Relaxed structures: HgZn5Te6

In HgZn5Te6, one Te atom in 12 (site 2 of 3) was replaced by Br or Sb. All runs used one cell of 24 atoms, in which the atoms and the lattice relaxed.

HgZn5Te6 (P-4m2), relaxed in r2SCAN:
{"group": "P-4m2", "cell": {"a": 4.368, "c": 18.642}, "sites": [["Hg", "1c", 0.5, 0.5, 0.5], ["Te", "2g", 0, 0.5, 0.2432], ["Te", "2g", 0, 0.5, 0.5954], ["Te", "2g", 0, 0.5, 0.919], ["Zn", "1a", 0, 0, 0], ["Zn", "2e", 0, 0, 0.3244], ["Zn", "2f", 0.5, 0.5, 0.1621]]}

HgZn5Te6 (P-4m2), relaxed in PBEsol:
{"group": "P-4m2", "cell": {"a": 4.334, "c": 18.478}, "sites": [["Hg", "1c", 0.5, 0.5, 0.5], ["Te", "2g", 0, 0.5, 0.2433], ["Te", "2g", 0, 0.5, 0.5951], ["Te", "2g", 0, 0.5, 0.9189], ["Zn", "1a", 0, 0, 0], ["Zn", "2e", 0, 0, 0.3246], ["Zn", "2f", 0.5, 0.5, 0.1622]]}

Br substituting for Te (site 2 of 3) in HgZn5Te6 (P-4m2), 1 in 12, relaxed in r2SCAN:
24
Lattice="-4.3725 4.3768 0 -4.3725 -4.3768 0 4.3725 0 18.8247" pbc="T T T"
Te -4.372 -2.188 1.52
Te -4.372 2.188 1.52
Zn -2.186 -2.124 2.977
Zn -2.186 2.124 2.977
Br -6.559 0 4.424
Te -2.186 0 4.542
Zn -4.288 0 6.157
Zn -0.084 0 6.157
Te -4.372 -2.188 7.558
Te -4.372 2.188 7.558
Hg -2.186 -2.234 9.455
Hg -2.186 2.234 9.455
Te -2.186 0 11.227
Te 2.186 0 11.313
Zn -4.346 0 12.756
Zn -0.026 0 12.756
Te 0 -2.188 14.291
Te 0 2.188 14.291
Zn -2.186 -2.195 15.779
Zn -2.186 2.195 15.779
Te -2.186 0 17.314
Te 2.186 0 17.321
Zn -4.372 0 18.799
Zn -0.001 0 18.799

Br substituting for Te (site 2 of 3) in HgZn5Te6 (P-4m2), 1 in 12, relaxed in PBEsol:
24
Lattice="-4.3431 4.3451 0 -4.3431 -4.3451 0 4.3431 0 18.5712" pbc="T T T"
Te -4.343 -2.173 1.507
Te -4.343 2.173 1.507
Zn -2.172 -2.119 2.961
Zn -2.172 2.119 2.961
Br -6.515 0 4.429
Te -2.172 0 4.503
Zn -4.29 0 6.063
Zn -0.053 0 6.063
Te -4.343 -2.173 7.481
Te -4.343 2.173 7.481
Hg -2.172 -2.195 9.313
Hg -2.172 2.195 9.313
Te -2.172 0 11.064
Te 2.172 0 11.113
Zn -4.329 0 12.567
Zn -0.014 0 12.567
Te 0 -2.173 14.077
Te 0 2.173 14.077
Zn -2.172 -2.175 15.561
Zn -2.172 2.175 15.561
Te -2.172 0 17.075
Te 2.172 0 17.077
Zn -4.345 0 18.553
Zn 0.001 0 18.553

Sb substituting for Te (site 2 of 3) in HgZn5Te6 (P-4m2), 1 in 12, relaxed in r2SCAN:
24
Lattice="-4.3437 4.3448 0 -4.3437 -4.3448 0 4.3437 0 18.7791" pbc="T T T"
Zn -8.683 0 0.005
Zn -4.349 0 0.005
Te -4.344 -2.172 1.52
Te -4.344 2.172 1.52
Zn -2.172 -2.22 3.067
Zn -2.172 2.22 3.067
Sb -6.516 0 4.572
Te -2.172 0 4.568
Zn -4.386 0 6.056
Zn 0.042 0 6.056
Te -4.344 -2.172 7.598
Te -4.344 2.172 7.598
Hg -2.172 -2.184 9.383
Hg -2.172 2.184 9.383
Te -2.172 0 11.173
Te 2.172 0 11.194
Zn -4.337 0 12.693
Zn -0.007 0 12.693
Te 0 -2.172 14.215
Te 0 2.172 14.215
Zn -2.172 -2.176 15.74
Zn -2.172 2.176 15.74
Te -2.172 0 17.25
Te 2.172 0 17.261

Sb substituting for Te (site 2 of 3) in HgZn5Te6 (P-4m2), 1 in 12, relaxed in PBEsol:
24
Lattice="-4.309 4.3113 0 -4.309 -4.3113 0 4.309 0 18.6216" pbc="T T T"
Zn -8.611 0 0.006
Zn -4.316 0 0.006
Te -4.309 -2.156 1.51
Te -4.309 2.156 1.51
Zn -2.155 -2.199 3.042
Zn -2.155 2.199 3.042
Sb -6.463 0 4.535
Te -2.154 0 4.531
Zn -4.346 0 6.01
Zn 0.037 0 6.01
Te -4.309 -2.156 7.536
Te -4.309 2.156 7.536
Hg -2.154 -2.169 9.303
Hg -2.154 2.169 9.303
Te -2.155 0 11.071
Te 2.154 0 11.097
Zn -4.301 0 12.583
Zn -0.008 0 12.583
Te 0 -2.156 14.093
Te 0 2.156 14.093
Zn -2.154 -2.161 15.607
Zn -2.154 2.161 15.607
Te -2.154 0 17.103
Te 2.154 0 17.119
